Relaxed structures: NiPO3

One point defect at a time was put into NiPO3: O vacancy (site 2 of 2); Ni-on-P antisite; H interstitial. The perfect cell has 30 atoms. Its lattice was held, and the atoms relaxed.

A neutral O vacancy (site 2 of 2) in NiPO3 (C2/m), 30-atom cell, spin-polarized, not the ground state, relaxed in rev-vdW-DF2 (VASP):
29
Lattice="0.7917 -4.2062 5.1426 0.7917 4.2062 5.1426 -6.5695 0 5.1783" pbc="T T T"
O -0.855 0 2.535
P -1.925 0 3.72
P -1.527 0 5.857
O -0.845 -1.333 6.236
O -3.059 0 6.189
O -0.845 1.333 6.236
P -6.353 0 6.529
O -5.585 -1.327 6.596
O -5.585 1.327 6.596
O -1.903 -2.88 8.797
O -1.96 0 8.752
O -1.903 2.88 8.797
O -4.252 -1.317 9.006
O -4.252 1.317 9.006
O 0.72 -1.333 9.12
O 0.72 1.333 9.12
P -3.446 0 9.231
P 1.403 0 9.499
Ni -1.003 -1.296 10.091
Ni -1.003 1.296 10.091
Ni -3.347 -2.775 10.269
Ni -3.347 2.775 10.269
Ni -5.691 -1.295 10.443
Ni -5.691 1.295 10.443
P -3.248 0 11.304
O -2.442 -1.317 11.529
O -2.442 1.317 11.529
O -4.734 0 11.782
O -3.634 0 14.347

A neutral Ni-on-P antisite in NiPO3 (C2/m), 30-atom cell, spin-polarized, not the ground state, relaxed in rev-vdW-DF2 (VASP):
30
Lattice="0.7917 -4.2062 5.1426 0.7917 4.2062 5.1426 -6.5695 0 5.1783" pbc="T T T"
O -0.187 0 3.733
O -2.481 -1.325 3.774
O -2.481 1.325 3.774
O 0.002 -2.905 4.14
P -1.725 0 4.07
O 0.002 2.905 4.14
Ni 0.743 -1.406 5.244
Ni 0.743 1.406 5.244
P -1.675 0 6.177
O -3.239 0 6.403
O -0.923 -1.33 6.477
O -0.923 1.33 6.477
Ni -5.331 0 7.513
O -4.182 -1.261 8.81
O -1.826 0 8.811
O -4.182 1.261 8.81
P -3.325 0 9.191
Ni -3.411 -2.815 10.122
P 1.499 0 10.087
Ni -3.411 2.815 10.122
Ni -0.877 -1.409 10.232
Ni -0.877 1.409 10.232
O 0.059 0 11.123
O -5.064 -3.017 11.2
O -5.064 3.017 11.2
P -3.319 0 11.27
O -2.558 -1.333 11.516
O -2.558 1.333 11.516
O -4.841 0 11.604
O -3.646 0 14.332

A neutral H interstitial in NiPO3 (C2/m), 30-atom cell, spin-polarized, not the ground state, relaxed in rev-vdW-DF2 (VASP):
31
Lattice="0.7917 -4.2062 5.1426 0.7917 4.2062 5.1426 -6.5695 0 5.1783" pbc="T T T"
P -0.078 0 1.215
O -1.623 0 1.5
O -0.255 0 3.761
P -1.797 0 4.068
O -5.168 0 4.161
P -1.515 0 6.173
O -0.776 -1.333 6.392
O -0.776 1.333 6.392
O -5.825 -1.315 6.571
O -5.826 1.316 6.571
O -3.001 0 6.865
P -3.271 0 8.499
O -4.069 -1.263 8.84
O -4.07 1.263 8.84
O -1.768 -2.884 8.953
O 0.786 -1.336 8.972
O -1.79 0 8.976
O 0.786 1.336 8.971
O -1.768 2.884 8.954
P 1.424 0 9.434
Ni -3.474 -2.736 10.198
Ni -5.705 -1.39 10.212
Ni -0.877 -1.398 10.181
Ni -5.705 1.389 10.211
Ni -0.877 1.398 10.181
Ni -3.474 2.737 10.198
O -2.553 -1.333 11.171
O -2.553 1.333 11.171
O -4.734 0 11.325
P -3.206 0 11.646
H -2.959 0 12.982
